Relaxed structures: GaSb

Superlattices of GaSb and GaAs were built with (001) interfaces. Each has n planes of Sb and then n of As, and n was varied. Each stands free: its atoms and lattice relaxed, so the two kinds of layer share one in-plane lattice. The two pure crystals are given unstrained, in the same structure.

Ga2SbAs (P-4m2), 2 + 2 superlattice, relaxed in PBEsol:
{"group": "P-4m2", "cell": {"a": 4.173, "c": 11.74}, "sites": [["As", "2g", 0, 0.5, 0.3841], ["Ga", "1b", 0.5, 0.5, 0], ["Ga", "1c", 0.5, 0.5, 0.5], ["Ga", "2e", 0, 0, 0.268], ["Sb", "2g", 0, 0.5, 0.8663]]}

Ga2SbAs (P-4m2), 3 + 3 superlattice, relaxed in PBEsol:
{"group": "P-4m2", "cell": {"a": 4.172, "c": 17.599}, "sites": [["As", "1c", 0.5, 0.5, 0.5], ["As", "2e", 0, 0, 0.3454], ["Ga", "2g", 0, 0.5, 0.2681], ["Ga", "2g", 0, 0.5, 0.5772], ["Ga", "2g", 0, 0.5, 0.9106], ["Sb", "1a", 0, 0, 0], ["Sb", "2f", 0.5, 0.5, 0.1785]]}
